Relaxed structures: Zr5Se8Te2

Biaxial strain was applied to Zr5Se8Te2 in the (0001) plane. Positive strain is tensile. The atoms and the rest of the lattice relaxed, so that the only stress is the imposed one.

Zr5Se8Te2 (P3m1), -1% biaxial strain in the (0001) plane, relaxed in r2SCAN+rVV10 (VASP):
{"group": "P3m1", "cell": {"a": 3.788, "c": 31.797}, "sites": [["Se", "1b", "1/3", "2/3", 0.0485], ["Se", "1b", "1/3", "2/3", 0.4512], ["Se", "1b", "1/3", "2/3", 0.8538], ["Se", "1c", "2/3", "1/3", 0.1443], ["Se", "1c", "2/3", "1/3", 0.3522], ["Se", "1c", "2/3", "1/3", 0.5469], ["Se", "1c", "2/3", "1/3", 0.7549], ["Se", "1c", "2/3", "1/3", 0.9497], ["Te", "1b", "1/3", "2/3", 0.252], ["Te", "1b", "1/3", "2/3", 0.6547], ["Zr", "1a", 0, 0, 0.1921], ["Zr", "1a", 0, 0, 0.4017], ["Zr", "1a", 0, 0, 0.5947], ["Zr", "1a", 0, 0, 0.8044], ["Zr", "1a", 0, 0, 0.999]]}

Zr5Se8Te2 (P3m1), -1% biaxial strain in the (0001) plane, relaxed in rev-vdW-DF2 (VASP):
{"group": "P3m1", "cell": {"a": 3.752, "c": 31.574}, "sites": [["Se", "1b", "1/3", "2/3", 0.0498], ["Se", "1b", "1/3", "2/3", 0.4524], ["Se", "1b", "1/3", "2/3", 0.855], ["Se", "1c", "2/3", "1/3", 0.1429], ["Se", "1c", "2/3", "1/3", 0.3508], ["Se", "1c", "2/3", "1/3", 0.5455], ["Se", "1c", "2/3", "1/3", 0.7534], ["Se", "1c", "2/3", "1/3", 0.9483], ["Te", "1b", "1/3", "2/3", 0.2537], ["Te", "1b", "1/3", "2/3", 0.6564], ["Zr", "1a", 0, 0, 0.1921], ["Zr", "1a", 0, 0, 0.4016], ["Zr", "1a", 0, 0, 0.5948], ["Zr", "1a", 0, 0, 0.8043], ["Zr", "1a", 0, 0, 0.999]]}

Zr5Se8Te2 (P3m1), -2% biaxial strain in the (0001) plane, relaxed in r2SCAN+rVV10 (VASP):
{"group": "P3m1", "cell": {"a": 3.75, "c": 31.952}, "sites": [["Se", "1b", "1/3", "2/3", 0.0488], ["Se", "1b", "1/3", "2/3", 0.4515], ["Se", "1b", "1/3", "2/3", 0.8542], ["Se", "1c", "2/3", "1/3", 0.1438], ["Se", "1c", "2/3", "1/3", 0.352], ["Se", "1c", "2/3", "1/3", 0.5465], ["Se", "1c", "2/3", "1/3", 0.7547], ["Se", "1c", "2/3", "1/3", 0.9494], ["Te", "1b", "1/3", "2/3", 0.2522], ["Te", "1b", "1/3", "2/3", 0.655], ["Zr", "1a", 0, 0, 0.192], ["Zr", "1a", 0, 0, 0.4018], ["Zr", "1a", 0, 0, 0.5947], ["Zr", "1a", 0, 0, 0.8045], ["Zr", "1a", 0, 0, 0.999]]}

Zr5Se8Te2 (P3m1), -2% biaxial strain in the (0001) plane, relaxed in rev-vdW-DF2 (VASP):
{"group": "P3m1", "cell": {"a": 3.715, "c": 31.717}, "sites": [["Se", "1b", "1/3", "2/3", 0.0501], ["Se", "1b", "1/3", "2/3", 0.4528], ["Se", "1b", "1/3", "2/3", 0.8554], ["Se", "1c", "2/3", "1/3", 0.1424], ["Se", "1c", "2/3", "1/3", 0.3505], ["Se", "1c", "2/3", "1/3", 0.5451], ["Se", "1c", "2/3", "1/3", 0.7532], ["Se", "1c", "2/3", "1/3", 0.948], ["Te", "1b", "1/3", "2/3", 0.254], ["Te", "1b", "1/3", "2/3", 0.6567], ["Zr", "1a", 0, 0, 0.192], ["Zr", "1a", 0, 0, 0.4017], ["Zr", "1a", 0, 0, 0.5948], ["Zr", "1a", 0, 0, 0.8044], ["Zr", "1a", 0, 0, 0.9989]]}

Zr5Se8Te2 (P3m1), -3% biaxial strain in the (0001) plane, relaxed in r2SCAN+rVV10 (VASP):
{"group": "P3m1", "cell": {"a": 3.712, "c": 32.13}, "sites": [["Se", "1b", "1/3", "2/3", 0.0491], ["Se", "1b", "1/3", "2/3", 0.4518], ["Se", "1b", "1/3", "2/3", 0.8545], ["Se", "1c", "2/3", "1/3", 0.1433], ["Se", "1c", "2/3", "1/3", 0.3517], ["Se", "1c", "2/3", "1/3", 0.5461], ["Se", "1c", "2/3", "1/3", 0.7545], ["Se", "1c", "2/3", "1/3", 0.9491], ["Te", "1b", "1/3", "2/3", 0.2525], ["Te", "1b", "1/3", "2/3", 0.6554], ["Zr", "1a", 0, 0, 0.1918], ["Zr", "1a", 0, 0, 0.4018], ["Zr", "1a", 0, 0, 0.5947], ["Zr", "1a", 0, 0, 0.8046], ["Zr", "1a", 0, 0, 0.999]]}

Zr5Se8Te2 (P3m1), -3% biaxial strain in the (0001) plane, relaxed in rev-vdW-DF2 (VASP):
{"group": "P3m1", "cell": {"a": 3.677, "c": 31.85}, "sites": [["Se", "1b", "1/3", "2/3", 0.0504], ["Se", "1b", "1/3", "2/3", 0.4531], ["Se", "1b", "1/3", "2/3", 0.8558], ["Se", "1c", "2/3", "1/3", 0.142], ["Se", "1c", "2/3", "1/3", 0.3503], ["Se", "1c", "2/3", "1/3", 0.5447], ["Se", "1c", "2/3", "1/3", 0.7529], ["Se", "1c", "2/3", "1/3", 0.9477], ["Te", "1b", "1/3", "2/3", 0.2542], ["Te", "1b", "1/3", "2/3", 0.6569], ["Zr", "1a", 0, 0, 0.192], ["Zr", "1a", 0, 0, 0.4017], ["Zr", "1a", 0, 0, 0.5948], ["Zr", "1a", 0, 0, 0.8045], ["Zr", "1a", 0, 0, 0.999]]}

Zr5Se8Te2 (P3m1), -3% biaxial strain in the (0001) plane, other dimensions held, relaxed in r2SCAN+rVV10 (VASP):
{"group": "P3m1", "cell": {"a": 3.712, "c": 31.642}, "sites": [["Se", "1b", "1/3", "2/3", 0.0497], ["Se", "1b", "1/3", "2/3", 0.4524], ["Se", "1b", "1/3", "2/3", 0.8552], ["Se", "1c", "2/3", "1/3", 0.1427], ["Se", "1c", "2/3", "1/3", 0.351], ["Se", "1c", "2/3", "1/3", 0.5455], ["Se", "1c", "2/3", "1/3", 0.7538], ["Se", "1c", "2/3", "1/3", 0.9484], ["Te", "1b", "1/3", "2/3", 0.2533], ["Te", "1b", "1/3", "2/3", 0.6561], ["Zr", "1a", 0, 0, 0.1919], ["Zr", "1a", 0, 0, 0.4018], ["Zr", "1a", 0, 0, 0.5947], ["Zr", "1a", 0, 0, 0.8046], ["Zr", "1a", 0, 0, 0.999]]}

Zr5Se8Te2 (P3m1), -3% biaxial strain in the (0001) plane, other dimensions held, relaxed in rev-vdW-DF2 (VASP):
{"group": "P3m1", "cell": {"a": 3.677, "c": 31.417}, "sites": [["Se", "1b", "1/3", "2/3", 0.051], ["Se", "1b", "1/3", "2/3", 0.4537], ["Se", "1b", "1/3", "2/3", 0.8563], ["Se", "1c", "2/3", "1/3", 0.1415], ["Se", "1c", "2/3", "1/3", 0.3496], ["Se", "1c", "2/3", "1/3", 0.5441], ["Se", "1c", "2/3", "1/3", 0.7523], ["Se", "1c", "2/3", "1/3", 0.947], ["Te", "1b", "1/3", "2/3", 0.2549], ["Te", "1b", "1/3", "2/3", 0.6576], ["Zr", "1a", 0, 0, 0.1921], ["Zr", "1a", 0, 0, 0.4017], ["Zr", "1a", 0, 0, 0.5948], ["Zr", "1a", 0, 0, 0.8045], ["Zr", "1a", 0, 0, 0.9989]]}
